Relaxed structures: C10H10Cl4N2Pt

Hydrostatic pressure was applied to C10H10Cl4N2Pt. The atoms and the lattice relaxed at each pressure.

C10H10Cl4N2Pt (C2/m), relaxed in r2SCAN+D3(BJ):
{"group": "C2/m", "cell": {"a": 10.183, "b": 11.688, "c": 6.706, "beta": 129.37}, "sites": [["C", "4i", 0.0443, 0, 0.1393], ["C", "8j", 0.0879, 0.1025, 0.276], ["C", "8j", 0.1737, 0.1004, 0.5372], ["Cl", "8j", 0.1135, 0.3605, 0.813], ["H", "4i", 0.2197, 0.5, 0.1439], ["H", "8j", 0.0542, 0.185, 0.1836], ["H", "8j", 0.2077, 0.1764, 0.6532], ["N", "4i", 0.2144, 0, 0.6598], ["Pt", "2d", 0, 0.5, 0.5]]}

C10H10Cl4N2Pt (C2/m), relaxed in r2SCAN+rVV10:
{"group": "C2/m", "cell": {"a": 10.11, "b": 11.696, "c": 6.72, "beta": 129.63}, "sites": [["C", "4i", 0.0443, 0, 0.1393], ["C", "8j", 0.0879, 0.1025, 0.2759], ["C", "8j", 0.1738, 0.1004, 0.5373], ["Cl", "8j", 0.1132, 0.3606, 0.813], ["H", "4i", 0.2194, 0.5, 0.1436], ["H", "8j", 0.0541, 0.185, 0.1833], ["H", "8j", 0.2079, 0.1764, 0.6532], ["N", "4i", 0.2146, 0, 0.6599], ["Pt", "2d", 0, 0.5, 0.5]]}

C10H10Cl4N2Pt (C2/m), at 1.5 GPa, relaxed in r2SCAN+D3(BJ):
{"group": "C2/m", "cell": {"a": 9.825, "b": 11.5, "c": 6.651, "beta": 129.59}, "sites": [["C", "4i", 0.0446, 0, 0.1399], ["C", "8j", 0.0888, 0.1041, 0.2771], ["C", "8j", 0.1752, 0.1021, 0.54], ["Cl", "8j", 0.1128, 0.3587, 0.8146], ["H", "4i", 0.2179, 0.5, 0.1393], ["H", "8j", 0.0549, 0.1877, 0.1835], ["H", "8j", 0.209, 0.1792, 0.6566], ["N", "4i", 0.2159, 0, 0.6631], ["Pt", "2d", 0, 0.5, 0.5]]}

C10H10Cl4N2Pt (C2/m), at 1.5 GPa, relaxed in rVV10:
{"group": "C2/m", "cell": {"a": 9.898, "b": 11.506, "c": 6.677, "beta": 129.21}, "sites": [["C", "4i", 0.0445, 0, 0.1395], ["C", "8j", 0.0891, 0.1047, 0.277], ["C", "8j", 0.1754, 0.1028, 0.5398], ["Cl", "8j", 0.1151, 0.3567, 0.8176], ["H", "4i", 0.2175, 0.5, 0.1389], ["H", "8j", 0.055, 0.1889, 0.1836], ["H", "8j", 0.2091, 0.1805, 0.656], ["N", "4i", 0.2161, 0, 0.6632], ["Pt", "2d", 0, 0.5, 0.5]]}

C10H10Cl4N2Pt (C2/m), at 1.5 GPa, relaxed in r2SCAN+rVV10:
{"group": "C2/m", "cell": {"a": 9.775, "b": 11.512, "c": 6.664, "beta": 129.82}, "sites": [["C", "4i", 0.0445, 0, 0.1398], ["C", "8j", 0.0887, 0.104, 0.277], ["C", "8j", 0.1753, 0.102, 0.54], ["Cl", "8j", 0.1125, 0.3588, 0.8145], ["H", "4i", 0.2176, 0.5, 0.139], ["H", "8j", 0.0548, 0.1877, 0.1832], ["H", "8j", 0.2091, 0.1792, 0.6566], ["N", "4i", 0.216, 0, 0.6632], ["Pt", "2d", 0, 0.5, 0.5]]}

C10H10Cl4N2Pt (C2/m), at 3 GPa, relaxed in r2SCAN+D3(BJ):
{"group": "C2/m", "cell": {"a": 9.588, "b": 11.376, "c": 6.612, "beta": 129.87}, "sites": [["C", "4i", 0.0448, 0, 0.1403], ["C", "8j", 0.0894, 0.1052, 0.2781], ["C", "8j", 0.1763, 0.1032, 0.5425], ["Cl", "8j", 0.1124, 0.3575, 0.8157], ["H", "4i", 0.2164, 0.5, 0.1352], ["H", "8j", 0.0555, 0.1895, 0.1835], ["H", "8j", 0.21, 0.181, 0.6596], ["N", "4i", 0.2171, 0, 0.666], ["Pt", "2d", 0, 0.5, 0.5]]}

C10H10Cl4N2Pt (C2/m), at 3 GPa, relaxed in rVV10:
{"group": "C2/m", "cell": {"a": 9.663, "b": 11.396, "c": 6.646, "beta": 129.63}, "sites": [["C", "4i", 0.0447, 0, 0.14], ["C", "8j", 0.0898, 0.1056, 0.2781], ["C", "8j", 0.1767, 0.1038, 0.5423], ["Cl", "8j", 0.1145, 0.3556, 0.8187], ["H", "4i", 0.2157, 0.5, 0.1346], ["H", "8j", 0.0558, 0.1904, 0.1837], ["H", "8j", 0.2103, 0.1821, 0.6591], ["N", "4i", 0.2174, 0, 0.6662], ["Pt", "2d", 0, 0.5, 0.5]]}

C10H10Cl4N2Pt (C2/m), at 3 GPa, relaxed in r2SCAN+rVV10:
{"group": "C2/m", "cell": {"a": 9.548, "b": 11.385, "c": 6.618, "beta": 130.0}, "sites": [["C", "4i", 0.0447, 0, 0.1403], ["C", "8j", 0.0894, 0.1051, 0.278], ["C", "8j", 0.1762, 0.1031, 0.5424], ["Cl", "8j", 0.1122, 0.3576, 0.8156], ["H", "4i", 0.2166, 0.5, 0.1351], ["H", "8j", 0.0556, 0.1895, 0.1833], ["H", "8j", 0.2099, 0.181, 0.6595], ["N", "4i", 0.2169, 0, 0.666], ["Pt", "2d", 0, 0.5, 0.5]]}

C10H10Cl4N2Pt (C2/m), at 6 GPa, relaxed in r2SCAN+D3(BJ):
{"group": "C2/m", "cell": {"a": 9.275, "b": 11.199, "c": 6.561, "beta": 130.54}, "sites": [["C", "4i", 0.0449, 0, 0.1411], ["C", "8j", 0.0902, 0.1067, 0.2795], ["C", "8j", 0.1777, 0.1048, 0.5464], ["Cl", "8j", 0.113, 0.3558, 0.8178], ["H", "4i", 0.2145, 0.5, 0.1287], ["H", "8j", 0.0564, 0.192, 0.1834], ["H", "8j", 0.211, 0.1837, 0.6643], ["N", "4i", 0.2186, 0, 0.6707], ["Pt", "2d", 0, 0.5, 0.5]]}

C10H10Cl4N2Pt (C2/m), at 6 GPa, relaxed in rVV10:
{"group": "C2/m", "cell": {"a": 9.342, "b": 11.236, "c": 6.599, "beta": 130.36}, "sites": [["C", "4i", 0.0449, 0, 0.1407], ["C", "8j", 0.0907, 0.107, 0.2796], ["C", "8j", 0.1782, 0.1052, 0.5462], ["Cl", "8j", 0.114, 0.3542, 0.8204], ["H", "4i", 0.2137, 0.5, 0.1281], ["H", "8j", 0.0572, 0.1926, 0.1837], ["H", "8j", 0.2114, 0.1845, 0.6638], ["N", "4i", 0.219, 0, 0.6709], ["Pt", "2d", 0, 0.5, 0.5]]}

C10H10Cl4N2Pt (C2/m), at 6 GPa, relaxed in r2SCAN+rVV10:
{"group": "C2/m", "cell": {"a": 9.252, "b": 11.21, "c": 6.573, "beta": 130.75}, "sites": [["C", "4i", 0.0449, 0, 0.141], ["C", "8j", 0.0901, 0.1066, 0.2794], ["C", "8j", 0.1776, 0.1047, 0.5463], ["Cl", "8j", 0.1129, 0.3559, 0.8177], ["H", "4i", 0.2144, 0.5, 0.1285], ["H", "8j", 0.0563, 0.192, 0.1831], ["H", "8j", 0.2109, 0.1837, 0.6642], ["N", "4i", 0.2187, 0, 0.6707], ["Pt", "2d", 0, 0.5, 0.5]]}
